Relaxed structures: AgNbS3

In AgNbS3, every Nb atom was replaced by V or Ta. Each began in the structure of AgNbS3, and the atoms and the lattice relaxed within its symmetry.

AgVS3 (R3c), held on the lattice of AgNbS3, relaxed in PBEsol:
{"group": "R3c", "cell": {"a": 6.338, "c": 16.92}, "sites": [["Ag", "6a", 0, 0, 0.3005], ["S", "18b", 0.0049, 0.38, 0.7377], ["V", "6a", 0, 0, 0.0149]]}
